Relaxed structures: TaNb2C2

Films of TaNb2C2 with (11-20) faces were cut to different thicknesses. Each has the bulk's composition, and bare surfaces. Indices refer to the conventional cell of the ordered crystal (R-3m). The in-plane lattice was held at the bulk's, and all atoms relaxed.

TaNb2C2 (R-3m), relaxed in PBEsol:
{"group": "R-3m", "cell": {"a": 3.134, "c": 22.304}, "sites": [["C", "6c", 0, 0, 0.3917], ["Nb", "6c", 0, 0, 0.2217], ["Ta", "3a", 0, 0, 0]]}

TaNb2C2 (R-3m), relaxed in r2SCAN+SOC:
{"group": "R-3m", "cell": {"a": 3.152, "c": 22.461}, "sites": [["C", "6c", 0, 0, 0.3914], ["Nb", "6c", 0, 0, 0.2217], ["Ta", "3a", 0, 0, 0]]}

The (11-20) surface of TaNb2C2 (R-3m), 4.7 Å film, relaxed in r2SCAN:
15
Lattice="7.7052 0.0017 0 -1.2912 5.3059 0 0 0 16.1336" pbc="T T F"
C 6.141 0.664 6.535
C 0.273 4.643 6.535
Nb 2.196 1.244 6.591
Nb 4.218 4.064 6.591
Ta -0.646 2.653 6.663
Ta 0 0 8.067
Nb 4.683 1.277 8.067
C 0.807 2.057 8.067
C 5.607 3.25 8.067
Nb 1.731 4.03 8.067
Nb 2.196 1.244 9.543
Ta -0.646 2.653 9.471
Nb 4.218 4.064 9.543
C 6.141 0.664 9.599
C 0.273 4.643 9.599

The (11-20) surface of TaNb2C2 (R-3m), 4.7 Å film, relaxed in PBEsol:
15
Lattice="7.6517 0 0 -1.2833 5.2737 0 0 0 16.1336" pbc="T T F"
C 6.095 0.647 6.545
C 0.273 4.627 6.545
Nb 2.192 1.259 6.6
Nb 4.176 4.015 6.6
Ta -0.642 2.637 6.669
Ta 0 0 8.067
Nb 4.662 1.256 8.067
C 0.819 2.041 8.067
C 5.549 3.233 8.067
Nb 1.707 4.017 8.067
Nb 2.192 1.259 9.534
Ta -0.642 2.637 9.465
Nb 4.176 4.015 9.534
C 6.095 0.647 9.588
C 0.273 4.627 9.588

The (11-20) surface of TaNb2C2 (R-3m), 6.3 Å film, relaxed in r2SCAN:
20
Lattice="7.7052 0.0017 0 -1.2912 5.3059 0 0 0 17.7005" pbc="T T F"
C 6.183 0.653 6.518
C 0.231 4.655 6.518
Nb 2.251 1.216 6.585
Nb 4.163 4.092 6.585
Ta -0.646 2.653 6.677
Ta 0 0 8.031
Nb 4.779 1.273 8.041
C 0.86 2.025 8.006
C 5.554 3.282 8.006
Nb 1.635 4.035 8.041
C 6.2 0.63 9.694
Nb 2.28 1.382 9.66
Ta -0.646 2.653 9.67
Nb 4.134 3.926 9.66
C 0.214 4.678 9.694
Ta 0 0 11.023
Nb 4.809 1.439 11.115
Nb 1.605 3.869 11.115
C 0.876 2.002 11.182
C 5.538 3.306 11.182

The (11-20) surface of TaNb2C2 (R-3m), 6.3 Å film, relaxed in PBEsol:
20
Lattice="7.6517 0 0 -1.2833 5.2737 0 0 0 17.7005" pbc="T T F"
C 6.128 0.641 6.525
C 0.24 4.632 6.525
Nb 2.235 1.233 6.603
Nb 4.133 4.041 6.603
Ta -0.642 2.637 6.686
Ta 0 0 8.041
C 0.858 2.02 8.028
C 5.511 3.254 8.028
Nb 4.749 1.249 8.055
Nb 1.619 4.025 8.055
Nb 2.261 1.388 9.646
Nb 4.108 3.886 9.646
C 6.152 0.617 9.673
Ta -0.642 2.637 9.659
C 0.216 4.656 9.673
Ta 0 0 11.014
Nb 4.775 1.404 11.098
Nb 1.594 3.87 11.098
C 0.882 1.996 11.175
C 5.487 3.278 11.175

The (11-20) surface of TaNb2C2 (R-3m), 7.8 Å film, relaxed in r2SCAN:
25
Lattice="7.7052 0.0017 0 -1.2912 5.3059 0 0 0 19.2673" pbc="T T F"
C 6.152 0.64 6.53
C 0.262 4.668 6.53
Nb 2.217 1.281 6.565
Nb 4.197 4.027 6.565
Ta -0.646 2.653 6.664
Ta 0 0 8.005
Nb 4.738 1.249 8.028
C 0.83 2.06 8.02
C 5.584 3.248 8.02
Nb 1.676 4.059 8.028
C 6.195 0.618 9.634
Nb 2.192 1.398 9.634
Ta -0.646 2.653 9.634
Nb 4.222 3.91 9.634
C 0.219 4.69 9.634
Nb 4.738 1.249 11.24
C 0.83 2.06 11.247
C 5.584 3.248 11.247
Nb 1.676 4.059 11.24
Ta 0 0 11.262
Ta -0.646 2.653 12.603
C 6.152 0.64 12.738
Nb 2.217 1.281 12.702
Nb 4.197 4.027 12.702
C 0.262 4.668 12.738

The (11-20) surface of TaNb2C2 (R-3m), 7.8 Å film, relaxed in PBEsol:
25
Lattice="7.6517 0 0 -1.2833 5.2737 0 0 0 19.2673" pbc="T T F"
C 6.105 0.629 6.542
C 0.264 4.645 6.542
Nb 2.212 1.286 6.594
Nb 4.157 3.988 6.594
Ta -0.642 2.637 6.678
Ta 0 0 8.024
Nb 4.716 1.231 8.048
C 0.831 2.048 8.036
C 5.538 3.226 8.036
Nb 1.653 4.043 8.048
C 6.148 0.607 9.634
Nb 2.182 1.401 9.634
Ta -0.642 2.637 9.634
Nb 4.186 3.872 9.634
C 0.22 4.666 9.634
Ta 0 0 11.243
Nb 4.716 1.231 11.22
C 0.831 2.048 11.231
C 5.538 3.226 11.231
Nb 1.653 4.043 11.22
Ta -0.642 2.637 12.59
C 6.105 0.629 12.725
Nb 2.212 1.286 12.673
Nb 4.157 3.988 12.673
C 0.264 4.645 12.725

The (11-20) surface of TaNb2C2 (R-3m), 9.4 Å film, relaxed in r2SCAN:
30
Lattice="7.7052 0.0017 0 -1.2912 5.3059 0 0 0 20.8341" pbc="T T F"
C 6.16 0.641 6.527
C 0.254 4.666 6.527
Nb 2.205 1.277 6.567
Nb 4.209 4.031 6.567
Ta -0.646 2.653 6.656
Ta 0 0 8.038
Nb 4.739 1.249 8.017
C 0.832 2.056 8.022
C 5.582 3.251 8.022
Nb 1.675 4.059 8.017
C 6.207 0.607 9.621
Nb 2.222 1.41 9.634
Ta -0.646 2.653 9.601
Nb 4.192 3.897 9.634
C 0.207 4.701 9.621
Ta 0 0 11.233
Nb 4.838 1.244 11.2
C 0.853 2.048 11.213
C 5.561 3.26 11.213
Nb 1.576 4.063 11.2
C 6.228 0.598 12.812
Nb 2.321 1.406 12.817
Ta -0.646 2.653 12.796
Nb 4.093 3.901 12.817
C 0.186 4.709 12.812
Ta 0 0 14.178
Nb 4.855 1.378 14.267
C 0.9 2.013 14.308
C 5.514 3.294 14.308
Nb 1.559 3.93 14.267

The (11-20) surface of TaNb2C2 (R-3m), 9.4 Å film, relaxed in PBEsol:
30
Lattice="7.6517 0 0 -1.2833 5.2737 0 0 0 20.8341" pbc="T T F"
C 6.111 0.631 6.541
C 0.258 4.643 6.541
Nb 2.202 1.28 6.601
Nb 4.166 3.993 6.601
Ta -0.642 2.637 6.675
Nb 4.718 1.23 8.046
C 0.832 2.046 8.042
C 5.536 3.228 8.042
Nb 1.65 4.044 8.046
Ta 0 0 8.052
C 6.16 0.596 9.623
Nb 2.205 1.412 9.636
Ta -0.642 2.637 9.613
Nb 4.163 3.861 9.636
C 0.208 4.677 9.623
Ta 0 0 11.221
Nb 4.805 1.225 11.198
C 0.85 2.04 11.211
C 5.519 3.233 11.211
Nb 1.564 4.049 11.198
C 6.178 0.591 12.792
Nb 2.292 1.407 12.788
Ta -0.642 2.637 12.782
Nb 4.077 3.867 12.788
C 0.191 4.682 12.792
Ta 0 0 14.159
Nb 4.808 1.357 14.234
Nb 1.561 3.917 14.234
C 0.899 2.006 14.293
C 5.469 3.268 14.293

The (11-20) surface of TaNb2C2 (R-3m), 9.4 Å film, relaxed in r2SCAN+SOC:
30
Lattice="7.7049 0.002 0 -1.2909 5.3047 0 0 0 20.8341" pbc="T T F"
C 6.162 0.642 6.526
C 0.252 4.665 6.526
Nb 2.204 1.276 6.566
Nb 4.21 4.031 6.566
Ta -0.645 2.652 6.657
Ta 0 0 8.039
Nb 4.74 1.247 8.017
C 0.833 2.056 8.022
C 5.581 3.251 8.022
Nb 1.674 4.059 8.017
C 6.207 0.607 9.621
Nb 2.222 1.411 9.635
Ta -0.645 2.652 9.602
Nb 4.193 3.896 9.635
C 0.207 4.7 9.621
Ta 0 0 11.232
Nb 4.838 1.243 11.2
C 0.853 2.048 11.213
C 5.561 3.259 11.213
Nb 1.576 4.063 11.2
C 6.227 0.599 12.812
Nb 2.319 1.407 12.817
Ta -0.645 2.652 12.795
Nb 4.095 3.9 12.817
C 0.187 4.708 12.812
Ta 0 0 14.177
Nb 4.855 1.379 14.268
C 0.898 2.012 14.308
C 5.516 3.294 14.308
Nb 1.559 3.928 14.268
